Computed properties of Cs6BrCl3F2 (Amm2)

This crystal was built from AgF (Fm-3m) by replacing 66.7% of the F by Cl in an ordered pattern, then replacing Ag by Na, then replacing 25% of the Cl by Br in an ordered pattern, then replacing Na by Cs.

Method
The geometry is from PBEsol (VASP, 520 eV cutoff) under symmetry constraints. Single-point runs followed with the hybrid HSE06@PBE (GPAW). Values from the machine-learned potential SevenNet-0 follow a separate relaxation.

Computing times, on virtual CPUs of a shared server
Method | k-points | One run
PBEsol (VASP) | 3×4×3 | not given
r2SCAN (VASP) | 3×4×3 | not given
HSE06@PBE (GPAW) | 2×2×2 | 2.7 min on 4 CPUs
SevenNet-0 | n/a | under 1 s on 1 CPU
One run is the wall time to compute the 12-atom cell from scratch, at fixed geometry with those k-points, plus any analysis of its bands, orbitals and charges, which differs between methods.

A machine-learned potential finds that this structure, once disturbed, distorts and gains at least 15 meV per atom. The formation energy's elemental references include the Br2 molecule.

Structure
data_Cs6BrCl3F2
_symmetry_space_group_name_H-M 'Amm2'
_symmetry_Int_Tables_number 38
_cell_length_a 6.77
_cell_length_b 6.774
_cell_length_c 19.688
_cell_angle_alpha 90
_cell_angle_beta 90
_cell_angle_gamma 90
loop_
_atom_site_label
_atom_site_fract_x
_atom_site_fract_y
_atom_site_fract_z
Br1 0 0 0.84
Cl1 0.5 0 0.3334
F1 0.5 0 0.6651
F2 0 0 0.168
Cl2 0 0 0.4981
Cl3 0.5 0 0.9981
Cs1 0 0 0.0188
Cs2 0.5 0 0.5103
Cs3 0.5 0 0.818
Cs4 0 0 0.3194
Cs5 0 0 0.6647
Cs6 0.5 0 0.166

Properties
Band gap (eV): PBEsol gives 4.38, HSE06@PBE gives 5.62
Formation energy (eV/atom): PBEsol gives −2.152, SevenNet-0 gives −2.153
Volume per atom (Å³): PBEsol gives 37.62, SevenNet-0 gives 39.83
Harmonic-mean electron mass (m_e): PBEsol gives 0.428

In PBEsol the gap is direct; the valence edge is mainly Br p; the conduction edge is mainly Cs s.

Stability
At 0 K, SevenNet-0 finds it unstable, with imaginary vibration at the zone centre (down to 135i cm⁻¹).